Crystal record: La10N2O4Se7S (Cm)

This crystal was built from La5NO2S4 (C2/m) by replacing 87.5% of the S by Se in an ordered pattern.

How was it computed?
We optimised the atoms and lattice with plane-wave r2SCAN in VASP, keeping the symmetry. We then ran the hybrid HSE06 (VASP) on the result.

Computing times, on virtual CPUs of a shared Intel Xeon server
Method | k-points | One run
r2SCAN (VASP) | 6×6×2 | 46 min on 16 CPUs
HSE06 (VASP) | 3×3×1 | 13 min on 16 CPUs
One run is the wall time to compute the 24-atom cell from scratch, at fixed geometry with those k-points, plus any analysis of its bands, orbitals and charges, which differs between methods.

The formation energy's elemental references include the S8 molecule.

Where are the atoms?
data_La10N2O4Se7S
_symmetry_space_group_name_H-M 'Cm'
_symmetry_Int_Tables_number 8
_cell_length_a 16.219
_cell_length_b 4.151
_cell_length_c 17.201
_cell_angle_alpha 90
_cell_angle_beta 101.43
_cell_angle_gamma 90
loop_
_atom_site_label
_atom_site_fract_x
_atom_site_fract_y
_atom_site_fract_z
N1 0.93 0 0.547
N2 0.0713 0 0.4489
O1 0.8657 0 0.9058
O2 0.1337 0 0.0977
O3 0.5038 0 0.9179
O4 0.4962 0 0.0851
Se1 0.8194 0 0.0992
Se2 0.1801 0 0.9054
Se3 0.7165 0 0.5917
Se4 0.2835 0 0.4021
S1 0.6534 0 0.2413
Se5 0.346 0 0.756
Se6 0.549 0 0.7172
Se7 0.4523 0 0.2821
La1 0.9843 0 0.8387
La2 0.0163 0 0.1648
La3 0.9243 0 0.4076
La4 0.0779 0 0.589
La5 0.7361 0 0.7973
La6 0.2597 0 0.2075
La7 0.6355 0 0.411
La8 0.365 0 0.583
La9 0.621 0 0.0284
La10 0.379 0 0.9757

What does the calculation predict?
Property | Method and value
Band gap (eV) | r2SCAN gives 1.72, HSE06 gives 2.28
Formation energy (eV/atom) | r2SCAN gives −2.762
Volume per atom (Å³) | r2SCAN gives 23.65

In r2SCAN the gap is indirect; the valence edge is mainly N p; the conduction edge is mainly La d.

What is known of its stability?
At 0 K, the machine-learned potential SevenNet-0 finds no imaginary vibration in a supercell of 48 atoms. Its r2SCAN energy of mixing from La5NO2S4 and La5NO2Se4 in the C2/m structure is −5 meV/atom.